Relaxed structures: Mo2Si5C7

The amount of In in Mo2Si5C7 was varied, by putting it in place of one Mo atom (site 2 of 2) in cells of 56 and 28 atoms. In each cell the atoms and the lattice relaxed.

Mo2Si5C7 (R3m), relaxed in r2SCAN:
{"group": "R3m", "cell": {"a": 3.099, "c": 55.67}, "sites": [["C", "3a", 0, 0, 0.0342], ["C", "3a", 0, 0, 0.2321], ["C", "3a", 0, 0, 0.3224], ["C", "3a", 0, 0, 0.4577], ["C", "3a", 0, 0, 0.6106], ["C", "3a", 0, 0, 0.7461], ["C", "3a", 0, 0, 0.8442], ["Mo", "3a", 0, 0, 0.1941], ["Mo", "3a", 0, 0, 0.8084], ["Si", "3a", 0, 0, 0], ["Si", "3a", 0, 0, 0.2882], ["Si", "3a", 0, 0, 0.4238], ["Si", "3a", 0, 0, 0.5763], ["Si", "3a", 0, 0, 0.7118]]}

In substituting for Mo (site 2 of 2) in Mo2Si5C7 (R3m), 12.5% In, relaxed in r2SCAN:
{"group": "R3m", "cell": {"a": 6.212, "c": 55.931}, "sites": [["C", "3a", 0, 0, 0.1532], ["C", "3a", 0, 0, 0.2543], ["C", "3a", 0, 0, 0.3891], ["C", "3a", 0, 0, 0.543], ["C", "3a", 0, 0, 0.6776], ["C", "3a", 0, 0, 0.7652], ["C", "3a", 0, 0, 0.9659], ["C", "9b", 0.0165, 0.5083, 0.1579], ["C", "9b", 0.1667, 0.3335, 0.0107], ["C", "9b", 0.1668, 0.3336, 0.2992], ["C", "9b", 0.1668, 0.3336, 0.101], ["C", "9b", 0.1669, 0.3337, 0.5875], ["C", "9b", 0.1674, 0.3349, 0.7222], ["C", "9b", 0.1712, 0.3424, 0.876], ["In", "3a", 0, 0, 0.8037], ["Mo", "3a", 0, 0, 0.19], ["Mo", "9b", 0.1668, 0.3336, 0.5263], ["Mo", "9b", 0.175, 0.35, 0.1395], ["Si", "3a", 0, 0, 0.2883], ["Si", "3a", 0, 0, 0.4236], ["Si", "3a", 0, 0, 0.5767], ["Si", "3a", 0, 0, 0.7116], ["Si", "3a", 0, 0, 0.9998], ["Si", "9b", 0.1668, 0.3335, 0.3332], ["Si", "9b", 0.1668, 0.3336, 0.6216], ["Si", "9b", 0.1669, 0.3338, 0.0447], ["Si", "9b", 0.1674, 0.3348, 0.9098], ["Si", "9b", 0.1682, 0.3365, 0.7563]]}

In substituting for Mo (site 2 of 2) in Mo2Si5C7 (R3m), 12.5% In, relaxed in PBEsol:
{"group": "R3m", "cell": {"a": 6.194, "c": 55.887}, "sites": [["C", "3a", 0, 0, 0.0341], ["C", "3a", 0, 0, 0.2348], ["C", "3a", 0, 0, 0.3223], ["C", "3a", 0, 0, 0.4571], ["C", "3a", 0, 0, 0.6108], ["C", "3a", 0, 0, 0.7457], ["C", "3a", 0, 0, 0.8468], ["C", "9b", 0.0002, 0.5001, 0.232], ["C", "9b", 0.0002, 0.5001, 0.3225], ["C", "9b", 0.0003, 0.5001, 0.0341], ["C", "9b", 0.0005, 0.5003, 0.7459], ["C", "9b", 0.0017, 0.5009, 0.611], ["C", "9b", 0.0092, 0.5046, 0.4575], ["C", "9b", 0.1752, 0.3505, 0.1755], ["In", "3a", 0, 0, 0.1964], ["Mo", "3a", 0, 0, 0.8102], ["Mo", "9b", 0.0154, 0.5077, 0.194], ["Mo", "9b", 0.1668, 0.3336, 0.1406], ["Si", "3a", 0, 0, 0.0001], ["Si", "3a", 0, 0, 0.2883], ["Si", "3a", 0, 0, 0.4233], ["Si", "3a", 0, 0, 0.5763], ["Si", "3a", 0, 0, 0.7117], ["Si", "9b", 0.0002, 0.5001, 0.0001], ["Si", "9b", 0.0003, 0.5001, 0.7118], ["Si", "9b", 0.0005, 0.5003, 0.2886], ["Si", "9b", 0.0013, 0.5007, 0.4237], ["Si", "9b", 0.0036, 0.5018, 0.5769]]}

In substituting for Mo (site 2 of 2) in Mo2Si5C7 (R3m), 25% In, relaxed in r2SCAN:
28
Lattice="3.1268 0 0 -1.5634 -2.7079 0 -1.5634 0.9026 -37.1899" pbc="T T T"
C -1.563 -0.903 -36.654
Si -1.563 -0.903 -34.757
C 0 0 -34.149
Si 0 0 -32.242
C -1.563 -0.903 -31.665
In -1.563 -0.903 -29.452
C 0 -1.805 -28.208
Mo 0 -1.805 -26.346
C 0 0 -25.468
Si 0 0 -23.579
C 0 -1.805 -22.975
Si 0 -1.805 -21.062
C -1.563 -0.903 -20.463
Si 1.563 -0.903 -18.553
C 0 0 -17.954
Si 0 0 -16.044
C 0 -1.805 -15.449
Si 0 -1.805 -13.527
C 0 0 -12.938
Mo 0 0 -10.82
C 1.563 -0.903 -9.916
Mo 1.563 -0.903 -7.932
C 0 -1.805 -6.986
Si 0 -1.805 -5.104
C 1.563 -0.903 -4.487
Si 1.563 -0.903 -2.585
C 0 0 -1.973
Si 0 0 -0.076

In substituting for Mo (site 2 of 2) in Mo2Si5C7 (R3m), 25% In, relaxed in PBEsol:
28
Lattice="3.118 0 0 -1.559 -2.7002 0 -1.559 0.9001 -37.1722" pbc="T T T"
C -1.559 -0.9 -36.639
Si -1.559 -0.9 -34.743
C 0 0 -34.135
Si 0 0 -32.229
C -1.559 -0.9 -31.651
In -1.559 -0.9 -29.45
C 0 -1.8 -28.198
Mo 0 -1.8 -26.336
C 0 0 -25.454
Si 0 0 -23.562
C 0 -1.8 -22.956
Si 0 -1.8 -21.045
C -1.559 -0.9 -20.445
Si 1.559 -0.9 -18.537
C 0 0 -17.935
Si 0 0 -16.028
C 0 -1.8 -15.43
Si 0 -1.8 -13.513
C 0 0 -12.919
Mo 0 0 -10.821
C 1.559 -0.9 -9.916
Mo 1.559 -0.9 -7.939
C 0 -1.8 -6.994
Si 0 -1.8 -5.109
C 1.559 -0.9 -4.491
Si 1.559 -0.9 -2.589
C 0 0 -1.977
Si 0 0 -0.08
